Relaxed structures: MgZnO2

In MgZnO2, every O atom was replaced by Se or Te. Each began in the structure of MgZnO2, and the atoms and the lattice relaxed within its symmetry.

MgZnO2 (R3m), relaxed in PBE+D3(BJ) (CP2K):
{"group": "R3m", "cell": {"a": 3.246, "c": 31.694}, "sites": [["Mg", "3a", 0, 0, 0.5007], ["Mg", "3a", 0, 0, 0.7502], ["O", "3a", 0, 0, 0.1867], ["O", "3a", 0, 0, 0.4378], ["O", "3a", 0, 0, 0.688], ["O", "3a", 0, 0, 0.9373], ["Zn", "3a", 0, 0, 0.2494], ["Zn", "3a", 0, 0, 0.9999]]}

MgZnO2 (R3m), relaxed in revPBE (SIESTA):
{"group": "R3m", "cell": {"a": 3.302, "c": 32.222}, "sites": [["Mg", "3a", 0, 0, 0.2496], ["Mg", "3a", 0, 0, 0.4993], ["O", "3a", 0, 0, 0.0629], ["O", "3a", 0, 0, 0.3122], ["O", "3a", 0, 0, 0.5621], ["O", "3a", 0, 0, 0.8131], ["Zn", "3a", 0, 0, 0.0002], ["Zn", "3a", 0, 0, 0.7505]]}

MgZnSe2 (R3m), relaxed in PBEsol (VASP):
{"group": "R3m", "cell": {"a": 4.082, "c": 40.293}, "sites": [["Mg", "3a", 0, 0, 0.2521], ["Mg", "3a", 0, 0, 0.4984], ["Se", "3a", 0, 0, 0.0625], ["Se", "3a", 0, 0, 0.316], ["Se", "3a", 0, 0, 0.5621], ["Se", "3a", 0, 0, 0.8088], ["Zn", "3a", 0, 0, 0.0019], ["Zn", "3a", 0, 0, 0.7481]]}

MgZnSe2 (R3m), relaxed in revPBE (SIESTA):
{"group": "R3m", "cell": {"a": 4.217, "c": 41.345}, "sites": [["Mg", "3a", 0, 0, 0.2514], ["Mg", "3a", 0, 0, 0.4985], ["Se", "3a", 0, 0, 0.0627], ["Se", "3a", 0, 0, 0.3152], ["Se", "3a", 0, 0, 0.5622], ["Se", "3a", 0, 0, 0.8098], ["Zn", "3a", 0, 0, 0.0016], ["Zn", "3a", 0, 0, 0.7486]]}

MgZnTe2 (R3m), relaxed in PBEsol (VASP):
{"group": "R3m", "cell": {"a": 4.405, "c": 43.67}, "sites": [["Mg", "3a", 0, 0, 0.5016], ["Mg", "3a", 0, 0, 0.7474], ["Te", "3a", 0, 0, 0.192], ["Te", "3a", 0, 0, 0.4379], ["Te", "3a", 0, 0, 0.6834], ["Te", "3a", 0, 0, 0.9376], ["Zn", "3a", 0, 0, 0.2523], ["Zn", "3a", 0, 0, 0.9978]]}
